MgAuZn2 (I-4m2)

This crystal was modelled from MgAgZn2 (I-4m2) by replacing Ag by Au.

The geometry is from PBEsol (420 eV cutoff) under symmetry constraints. Values from the machine-learned potential PET-OMat-S follow a separate relaxation.

Computing times, on virtual CPUs of a shared AMD EPYC server
Method | k-points | One run
PBEsol | 12×12×12 | 40 s on 1 CPU
r2SCAN | 12×12×12 | 38 s on 1 CPU
HSE06 | 10×10×10 | 56 s on 6 CPUs
PET-OMat-S | n/a | under 1 s on 1 CPU
One run is the wall time to compute the 4-atom cell from scratch, at fixed geometry with those k-points, plus any analysis of its bands, orbitals and charges, which differs between methods.

The plasma energy is the unscreened one, from the bands' slopes on the Fermi surface, which was sampled on a fine grid of its own, and not on the k-mesh. It is not the plasmon's energy, which is shifted by transitions between bands. Among metals that have been measured, Drude fits to optical data mostly come within 10% of such values for simple and noble metals. They are up to about 40% lower for transition metals and their compounds, and lower still for strongly correlated ones. The mean over directions is a root mean square. Spin-orbit coupling can matter with Au: in tests on metals with 5d elements, it lowered the plasma energy by 5% typically and 17% at most. The resistivity is only the part that phonons cause in a perfect, ordered crystal, by the Boltzmann equation with harmonic phonons and no thermal expansion. In tests, half of 74 compounds measured 1.1 to 2 times r2SCAN's value, or 1.2 to 2.1 times PBEsol's, in part from their defects. A quarter measured more, carbides often several times as much, and a few about a third less than was computed. Spin-orbit coupling is left out, and can matter with Au: in tests with Ta, W, Re, Ir and Pt, leaving it out put the resistivity 4 to 36% low. The mean over directions is the inverse of the mean conductivity, and is near a polycrystal's value.

The crystal is tetragonal (I-4m2). Its primitive cell in POSCAR format:
MgAuZn2
1.0
-2.0259 2.0259 3.8214
2.0259 -2.0259 3.8214
2.0259 2.0259 -3.8214
Mg Zn Au
1 2 1
Direct
0 0 0
0.5 0.5 0
0.75 0.25 0.5
0.25 0.75 0.5

Formation energy (eV/atom): PBEsol gives −0.256, PET-OMat-S gives −0.274
Volume per atom (Å³): PBEsol gives 15.68, PET-OMat-S gives 16.52
Resistivity from phonons at 300 K (mean over directions), in μΩ cm: PBEsol gives 7.93
Drude plasma energy (mean over directions), in eV: PBEsol gives 7.44

It has no band gap in PBEsol. It has none in HSE06 either.

At 0 K, PBEsol finds no imaginary vibration in a supercell of 500 atoms.